Tetragonal Ca2Ni4AgBi3 from first principles

This crystal was derived from Ca2Pd4AgSb3 (P-4m2) by replacing Pd by Ni, then replacing Sb by Bi.

r2SCAN: meta-GGA DFT (our DFT code), gave the structure
HSE06: hybrid DFT (our DFT code), relaxed for itself
PBEsol: plane-wave DFT (our DFT code), relaxed for itself
PET-OMat-S: machine-learned potential, relaxed for itself

Computing times, on virtual CPUs of a shared AMD EPYC server
Method | k-points | One run
r2SCAN (our DFT code) | 8×8×3 | 85 s on 1 CPU
r2SCAN (VASP) | 8×8×3 | not given
PBEsol (our DFT code) | 8×8×3 | 58 s on 1 CPU
r2SCAN+rVV10 (our DFT code) | 8×8×3 | 54 s on 1 CPU
HISS (our DFT code) | 8×8×3 | 90 s on 8 CPUs
HSE06 (our DFT code) | 8×8×3 | 72 s on 8 CPUs
PET-OMat-S | n/a | under 1 s on 1 CPU
One run is the wall time to compute the 10-atom cell from scratch, at fixed geometry with those k-points, plus any analysis of its bands, orbitals and charges, which differs between methods.

A machine-learned potential finds that this structure, once disturbed, distorts and gains at least 10 meV per atom. The properties listed below are for a state with no moment on Ni. HSE06 tends to make a metal's bands too wide and its moments too large, so a GGA is often nearer to measurement. The density of states is a broadened average over interpolated bands, and can be 20% or more from the value at the Fermi level itself.

The crystal is tetragonal (P-4m2). Its primitive cell in JSON:
{"lattice_angstrom": [[4.4734, 0.0, 0.0], [0.0, 4.4734, 0.0], [0.0, 0.0, 10.2566]], "species": ["Ca", "Ca", "Ni", "Ni", "Ni", "Ni", "Ag", "Bi", "Bi", "Bi"], "fractional": [[0.0, 0.5, 0.2468], [0.5, 0.0, 0.7532], [0.0, 0.0, 0.0], [0.5, 0.5, 0.0], [0.0, 0.5, 0.6235], [0.5, 0.0, 0.3765], [0.5, 0.5, 0.5], [0.0, 0.0, 0.5], [0.0, 0.5, 0.869], [0.5, 0.0, 0.131]]}

At 0 K, PBEsol finds it unstable, with imaginary vibration at the zone centre (down to 44i cm⁻¹).

Method | Formation energy (eV/atom) | Volume per atom (Å³) | Density of states at E_F (states/eV per atom) | Highest phonon at Γ (cm⁻¹)
r2SCAN | −0.217 | 20.52 | 0.54 | n/a
HSE06 | −0.271 | 20.54 | 0.41 | n/a
PBEsol | −0.225 | 20.08 | 0.56 | 223
PET-OMat-S | −0.191 | 21.08 | n/a | 205

It has no band gap in r2SCAN. It has none in HISS or HSE06 either.